Relaxed structures: CaS

A uniaxial stress strained CaS along [001]. Positive strain is tensile. The atoms and the rest of the lattice relaxed, so that the only stress is the imposed one.

CaS (Fm-3m), -1.2% uniaxial strain along [001], relaxed in PBEsol (Quantum ESPRESSO):
{"group": "I4/mmm", "cell": {"a": 3.989, "c": 5.564}, "sites": [["Ca", "2a", 0, 0, 0], ["S", "2b", 0, 0, 0.5]]}

CaS (Fm-3m), -1.2% uniaxial strain along [001], relaxed in PBE+D3(BJ) (ABINIT):
{"group": "I4/mmm", "cell": {"a": 3.988, "c": 5.564}, "sites": [["Ca", "2a", 0, 0, 0], ["S", "2b", 0, 0, 0.5]]}

CaS (Fm-3m), -1.2% uniaxial strain along [001], relaxed in PBE (SIESTA):
{"group": "I4/mmm", "cell": {"a": 4.049, "c": 5.648}, "sites": [["Ca", "2a", 0, 0, 0], ["S", "2b", 0, 0, 0.5]]}

CaS (Fm-3m), +1.2% uniaxial strain along [001], relaxed in PBEsol (Quantum ESPRESSO):
{"group": "I4/mmm", "cell": {"a": 3.975, "c": 5.699}, "sites": [["Ca", "2a", 0, 0, 0], ["S", "2b", 0, 0, 0.5]]}

CaS (Fm-3m), +1.2% uniaxial strain along [001], relaxed in PBE+D3(BJ) (ABINIT):
{"group": "I4/mmm", "cell": {"a": 3.976, "c": 5.699}, "sites": [["Ca", "2a", 0, 0, 0], ["S", "2b", 0, 0, 0.5]]}

CaS (Fm-3m), +1.2% uniaxial strain along [001], relaxed in PBE (SIESTA):
{"group": "I4/mmm", "cell": {"a": 4.034, "c": 5.785}, "sites": [["Ca", "2a", 0, 0, 0], ["S", "2b", 0, 0, 0.5]]}

CaS (Fm-3m), +2.4% uniaxial strain along [001], relaxed in PBEsol (Quantum ESPRESSO):
{"group": "I4/mmm", "cell": {"a": 3.969, "c": 5.767}, "sites": [["Ca", "2a", 0, 0, 0], ["S", "2b", 0, 0, 0.5]]}

CaS (Fm-3m), +2.4% uniaxial strain along [001], relaxed in PBE+D3(BJ) (ABINIT):
{"group": "I4/mmm", "cell": {"a": 3.97, "c": 5.766}, "sites": [["Ca", "2a", 0, 0, 0], ["S", "2b", 0, 0, 0.5]]}

CaS (Fm-3m), +2.4% uniaxial strain along [001], relaxed in PBE (SIESTA):
{"group": "I4/mmm", "cell": {"a": 4.028, "c": 5.853}, "sites": [["Ca", "2a", 0, 0, 0], ["S", "2b", 0, 0, 0.5]]}

CaS (Fm-3m), +2.4% uniaxial strain along [001], other dimensions held, relaxed in PBEsol (Quantum ESPRESSO):
{"group": "I4/mmm", "cell": {"a": 3.982, "c": 5.767}, "sites": [["Ca", "2a", 0, 0, 0], ["S", "2b", 0, 0, 0.5]]}

CaS (Fm-3m), +2.4% uniaxial strain along [001], other dimensions held, relaxed in PBE+D3(BJ) (ABINIT):
{"group": "I4/mmm", "cell": {"a": 3.982, "c": 5.766}, "sites": [["Ca", "2a", 0, 0, 0], ["S", "2b", 0, 0, 0.5]]}

CaS (Fm-3m), +2.4% uniaxial strain along [001], other dimensions held, relaxed in PBE (SIESTA):
{"group": "I4/mmm", "cell": {"a": 4.042, "c": 5.853}, "sites": [["Ca", "2a", 0, 0, 0], ["S", "2b", 0, 0, 0.5]]}
